Relaxed structures: Rh3IrGe4

One point defect at a time was put into Rh3IrGe4: Ge vacancy (site 3 of 4); Rh-on-Ge antisite (site 4 of 4); Ir interstitial. The perfect cell has 32 atoms. Its lattice was held, and the atoms relaxed.

Rh3IrGe4 (Pm), relaxed in r2SCAN:
{"group": "Pm", "cell": {"a": 5.644, "b": 3.375, "c": 6.391, "beta": 90.11}, "sites": [["Ge", "1a", 0.1873, 0, 0.6355], ["Ge", "1a", 0.6868, 0, 0.27], ["Ge", "1b", 0.3026, 0.5, 0.1341], ["Ge", "1b", 0.8012, 0.5, 0.773], ["Ir", "1b", 0.4902, 0.5, 0.4981], ["Rh", "1a", 0.4988, 0, 0.9079], ["Rh", "1a", 0.9992, 0, 0.9984], ["Rh", "1b", 0.9907, 0.5, 0.408]]}

Rh3IrGe4 (Pm), relaxed in PBEsol:
{"group": "Pm", "cell": {"a": 5.648, "b": 3.31, "c": 6.403, "beta": 90.09}, "sites": [["Ge", "1a", 0.1851, 0, 0.6385], ["Ge", "1a", 0.6871, 0, 0.2667], ["Ge", "1b", 0.303, 0.5, 0.1364], ["Ge", "1b", 0.8025, 0.5, 0.7709], ["Ir", "1b", 0.4893, 0.5, 0.5002], ["Rh", "1a", 0.0005, 0, 0.0005], ["Rh", "1a", 0.4998, 0, 0.9059], ["Rh", "1b", 0.9897, 0.5, 0.4058]]}

A neutral Ge vacancy (site 3 of 4) in Rh3IrGe4 (Pm), 32-atom cell, relaxed in r2SCAN:
31
Lattice="-5.6316 0 -6.3913 5.6565 0 -6.3916 -5.6441 -6.7506 0.0002" pbc="T T T"
Ge -3.912 -5.063 -11.921
Ge -1.748 -3.342 -11.032
Rh -5.673 -5.063 -10.16
Rh -0.042 -1.713 -10.145
Ir -2.835 -5.063 -9.675
Ir -2.876 -1.587 -9.616
Ge -4.519 -3.365 -8.732
Ge 1.125 -0.011 -8.732
Ge -6.753 -5.063 -7.848
Ge -1.12 -1.733 -7.84
Rh -2.805 -0.014 -6.954
Rh -2.82 -3.315 -6.945
Rh 2.824 -0.06 -6.945
Rh -5.651 -3.368 -6.423
Rh 0.044 -3.41 -6.409
Rh -0.007 -0.007 -6.423
Ge -3.931 -5.063 -5.574
Ge -3.98 -1.678 -5.551
Ge 1.664 -1.697 -5.551
Ge -1.716 -6.712 -4.692
Ge -1.716 -3.414 -4.692
Ge -1.761 -0.033 -4.64
Rh -5.686 -5.063 -3.773
Rh -0.055 -1.662 -3.753
Ir -2.88 -5.063 -3.222
Ir -2.888 -1.789 -3.225
Ge -4.616 -6.698 -2.29
Ge -4.616 -3.428 -2.29
Ge -1.132 -1.642 -1.449
Rh -2.817 -3.362 -0.563
Rh -5.613 -6.716 -0.017

A neutral Ge vacancy (site 3 of 4) in Rh3IrGe4 (Pm), 32-atom cell, relaxed in PBEsol:
31
Lattice="-5.6365 0 -6.4039 5.6594 0 -6.4024 -5.6479 -6.6192 -0.0008" pbc="T T T"
Ge -3.894 -4.964 -11.91
Ge -1.761 -3.282 -11.062
Rh -5.68 -4.964 -10.198
Rh -0.048 -1.691 -10.185
Ir -2.84 -4.964 -9.631
Ir -2.886 -1.526 -9.613
Ge -4.54 -3.288 -8.736
Ge 1.107 -0.021 -8.735
Ge -6.748 -4.964 -7.879
Ge -1.112 -1.708 -7.869
Rh -2.807 -3.278 -6.99
Rh -2.804 -0.017 -6.978
Rh 2.841 -0.032 -6.99
Rh 0.05 -6.569 -6.405
Rh 0.05 -3.36 -6.405
Rh -5.651 -3.295 -6.422
Rh -0.003 -0.014 -6.421
Ge -3.938 -4.964 -5.577
Ge -3.972 -1.657 -5.547
Ge 1.676 -1.652 -5.546
Ge -1.718 -6.584 -4.734
Ge -1.718 -3.345 -4.734
Ge -1.772 -0.027 -4.659
Rh -5.691 -4.964 -3.825
Rh -0.06 -1.619 -3.781
Ir -2.883 -4.964 -3.218
Ir -2.898 -1.784 -3.21
Ge -4.649 -6.542 -2.268
Ge -4.649 -3.387 -2.268
Ge -1.123 -1.602 -1.466
Rh -2.815 -3.292 -0.575

A neutral Rh-on-Ge antisite (site 4 of 4) in Rh3IrGe4 (Pm), 32-atom cell, relaxed in r2SCAN:
32
Lattice="-5.6316 0 -6.3913 5.6565 0 -6.3916 -5.6441 -6.7506 0.0002" pbc="T T T"
Rh -3.789 -5.063 -11.93
Ge -1.775 -3.402 -11.058
Rh -0.048 -1.701 -10.18
Rh -5.655 -5.063 -10.121
Ir -2.863 -5.063 -9.553
Ir -2.865 -1.69 -9.605
Ge -4.591 -3.352 -8.705
Ge 1.053 -0.023 -8.706
Ge -1.098 -1.689 -7.88
Ge -6.816 -5.063 -7.787
Ge -1.072 -5.063 -7.778
Rh -2.821 -3.366 -6.981
Rh -2.822 -0.127 -7.007
Rh 2.823 -0.009 -6.981
Rh -5.662 -3.363 -6.401
Rh 0.033 -3.281 -6.427
Rh -5.611 -0.094 -6.427
Rh -0.018 -0.012 -6.401
Ge -3.942 -5.063 -5.561
Ge -3.928 -1.729 -5.495
Ge 1.716 -1.647 -5.495
Ge -7.432 -6.724 -4.667
Ge -1.753 -3.37 -4.678
Ge 3.891 -0.006 -4.678
Rh -5.676 -5.063 -3.781
Rh -0.06 -1.674 -3.788
Ir -2.844 -5.063 -3.217
Ir -2.878 -1.685 -3.214
Ge -4.574 -6.738 -2.362
Ge -4.574 -3.388 -2.362
Ge -1.111 -1.687 -1.489
Rh -2.835 -3.248 -0.616

A neutral Rh-on-Ge antisite (site 4 of 4) in Rh3IrGe4 (Pm), 32-atom cell, relaxed in PBEsol:
32
Lattice="-5.6365 0 -6.4039 5.6594 0 -6.4024 -5.6479 -6.6192 -0.0008" pbc="T T T"
Rh -3.775 -4.964 -11.926
Ge -1.784 -3.366 -11.121
Rh -5.676 -4.964 -10.167
Rh -0.058 -1.677 -10.216
Ir -2.874 -1.704 -9.617
Ir -2.882 -4.964 -9.523
Ge -4.618 -3.292 -8.699
Ge 1.03 -0.017 -8.698
Ge -1.089 -1.674 -7.913
Ge -6.823 -4.964 -7.817
Ge -1.067 -4.964 -7.797
Rh -2.812 -0.137 -7.055
Rh -2.816 -3.297 -6.998
Rh 2.832 -0.012 -6.997
Rh -5.656 -3.297 -6.404
Rh 0.047 -3.224 -6.416
Rh -5.601 -0.086 -6.417
Rh -0.008 -0.013 -6.403
Ge -3.942 -4.964 -5.547
Ge -3.928 -1.682 -5.493
Ge 1.72 -1.627 -5.492
Ge -7.444 -6.563 -4.719
Ge -1.755 -3.298 -4.694
Ge 3.893 -0.012 -4.693
Rh -5.695 -4.964 -3.797
Rh -0.07 -1.633 -3.813
Ir -2.862 -4.964 -3.205
Ir -2.885 -1.606 -3.214
Ge -4.582 -6.614 -2.351
Ge -4.582 -3.314 -2.351
Ge -1.101 -1.636 -1.509
Rh -2.823 -3.173 -0.651

A neutral Ir interstitial in Rh3IrGe4 (Pm), 32-atom cell, relaxed in r2SCAN:
33
Lattice="-5.6316 0 -6.3913 5.6565 0 -6.3916 -5.6441 -6.7506 0.0002" pbc="T T T"
Ge -4.022 -5.089 -11.92
Ge -1.765 -3.344 -11.158
Rh -5.682 -5.023 -10.169
Rh -0.038 -1.728 -10.169
Ir -2.865 -4.889 -9.634
Ir -2.866 -1.815 -9.614
Ge 1.195 0 -8.833
Ge -4.621 -3.397 -8.664
Ge -6.759 -5.146 -7.89
Ge -1.115 -1.604 -7.891
Ge -1.195 -4.804 -7.621
Rh -2.85 -3.208 -6.987
Rh -2.885 0 -6.997
Rh 2.753 0 -6.91
Rh -5.627 -3.54 -6.395
Rh 0.017 -3.21 -6.395
Rh -0.015 0 -6.403
Rh 5.544 0 -6.288
Ge -3.89 -5.044 -5.542
Ge -4.035 -1.662 -5.529
Ge 1.754 -1.706 -5.542
Ge -1.777 -3.407 -4.766
Ge -1.852 0 -4.755
Ge 3.855 0 -4.538
Rh -5.681 -4.802 -3.877
Rh -0.037 -1.949 -3.877
Ir -2.878 -4.935 -3.222
Ir -2.878 -1.861 -3.243
Ir -1.097 0 -2.473
Ge 1.259 0 -2.523
Ge -4.634 -3.353 -2.273
Ge -1.207 -1.946 -1.23
Rh -2.862 -3.542 -0.596

A neutral Ir interstitial in Rh3IrGe4 (Pm), 32-atom cell, relaxed in PBEsol:
33
Lattice="-5.6365 0 -6.4039 5.6594 0 -6.4024 -5.6479 -6.6192 -0.0008" pbc="T T T"
Ge -4.017 -4.99 -11.92
Ge -1.767 -3.268 -11.199
Rh -5.695 -4.929 -10.207
Rh -0.047 -1.69 -10.207
Ir -2.878 -4.753 -9.629
Ir -2.871 -1.759 -9.622
Ge 1.21 0 -8.845
Ge -4.645 -3.312 -8.66
Ge -6.75 -5.06 -7.929
Ge -1.102 -1.559 -7.928
Ge -1.2 -4.702 -7.618
Rh -2.854 -3.119 -7.01
Rh -2.88 0 -7.019
Rh 2.764 0 -6.935
Rh -5.625 -3.491 -6.399
Rh 0.022 -3.128 -6.398
Rh 0.002 0 -6.403
Rh 5.563 0 -6.32
Ge -3.89 -4.954 -5.537
Ge 1.758 -1.665 -5.536
Ge -4.028 -1.629 -5.517
Ge -1.779 -3.351 -4.796
Ge -1.826 0 -4.777
Ge 3.873 0 -4.583
Rh -5.69 -4.708 -3.902
Rh -0.042 -1.911 -3.902
Ir -2.883 -4.86 -3.219
Ir -2.89 -1.866 -3.226
Ir -1.142 0 -2.492
Ge 1.209 0 -2.492
Ge -4.657 -3.308 -2.257
Ge -1.212 -1.917 -1.215
Rh -2.866 -3.501 -0.607
